Relaxed structures: Fe3Co2Ni

One point defect at a time was put into Fe3Co2Ni: Co vacancy; Fe-on-Co antisite; Co-on-Ni antisite. The perfect cell has 24 atoms. Its lattice was held, and the atoms relaxed.

A neutral Co vacancy in Fe3Co2Ni (P4/mmm), 24-atom cell, spin-polarized, relaxed in LDA (VASP):
{"group": "I4mm", "cell": {"a": 5.62, "c": 16.065}, "sites": [["Co", "2a", 0, 0, 0.1655], ["Co", "2a", 0, 0, 0.6692], ["Co", "2a", 0, 0, 0.8354], ["Co", "4b", 0, 0.5, 0.1663], ["Co", "4b", 0, 0.5, 0.3341], ["Fe", "8c", 0.2322, 0.2322, 0.4126], ["Fe", "8c", 0.2431, 0.2431, 0.2536], ["Fe", "8c", 0.2454, 0.2454, 0.0833], ["Ni", "2a", 0, 0, 0.5098], ["Ni", "2a", 0, 0, 0.9899], ["Ni", "4b", 0, 0.5, 0.4984]]}

A neutral Fe-on-Co antisite in Fe3Co2Ni (P4/mmm), 24-atom cell, spin-polarized, relaxed in LDA (VASP):
{"group": "I4mm", "cell": {"a": 5.62, "c": 16.065}, "sites": [["Co", "2a", 0, 0, 0.165], ["Co", "2a", 0, 0, 0.6656], ["Co", "2a", 0, 0, 0.8345], ["Co", "4b", 0, 0.5, 0.1654], ["Co", "4b", 0, 0.5, 0.3345], ["Fe", "2a", 0, 0, 0.3341], ["Fe", "8c", 0.2491, 0.2491, 0.4167], ["Fe", "8c", 0.2496, 0.2496, 0.0834], ["Fe", "8c", 0.2497, 0.2497, 0.25], ["Ni", "2a", 0, 0, 0.5013], ["Ni", "2a", 0, 0, 0.9992], ["Ni", "4b", 0, 0.5, 0]]}

A neutral Co-on-Ni antisite in Fe3Co2Ni (P4/mmm), 24-atom cell, spin-polarized, relaxed in LDA (VASP):
{"group": "I4/mmm", "cell": {"a": 5.62, "c": 16.065}, "sites": [["Co", "2b", 0, 0, 0.5], ["Co", "4e", 0, 0, 0.165], ["Co", "4e", 0, 0, 0.3331], ["Co", "8g", 0, 0.5, 0.1655], ["Fe", "8f", 0.25, 0.25, 0.25], ["Fe", "16m", 0.2486, 0.2486, 0.4167], ["Ni", "2a", 0, 0, 0], ["Ni", "4c", 0, 0.5, 0]]}
